Relaxed structures: GeSiO4

In GeSiO4, every Ge atom was replaced by C, Ti, Sn or Hf. Each began in the structure of GeSiO4, and the atoms and the lattice relaxed within its symmetry.

CSiO4 (F-43m), unstable to distortion according to a learned potential, relaxed in r2SCAN (VASP):
{"group": "F-43m", "cell": {"a": 6.827}, "sites": [["C", "4d", 0.25, 0.25, 0.75], ["O", "16e", 0.1346, 0.1346, 0.6346], ["Si", "4b", 0, 0, 0.5]]}

HfSiO4 (F-43m), relaxed in PBEsol (Quantum ESPRESSO):
{"group": "F-43m", "cell": {"a": 8.182}, "sites": [["Hf", "4d", 0.25, 0.25, 0.75], ["O", "16e", 0.1145, 0.1145, 0.6145], ["Si", "4b", 0, 0, 0.5]]}

HfSiO4 (F-43m), relaxed in PBE (CP2K):
{"group": "F-43m", "cell": {"a": 8.206}, "sites": [["Hf", "4d", 0.25, 0.25, 0.75], ["O", "16e", 0.1145, 0.1145, 0.6145], ["Si", "4b", 0, 0, 0.5]]}

TiSiO4 (F-43m), held on the lattice of GeSiO4, relaxed in r2SCAN (VASP):
{"group": "F-43m", "cell": {"a": 7.663}, "sites": [["O", "16e", 0.1185, 0.1185, 0.6185], ["Si", "4b", 0, 0, 0.5], ["Ti", "4d", 0.25, 0.25, 0.75]]}

TiSiO4 (F-43m), held on the lattice of GeSiO4, relaxed in PBE (CP2K):
{"group": "F-43m", "cell": {"a": 7.708}, "sites": [["O", "16e", 0.1185, 0.1185, 0.6185], ["Si", "4b", 0, 0, 0.5], ["Ti", "4d", 0.25, 0.25, 0.75]]}
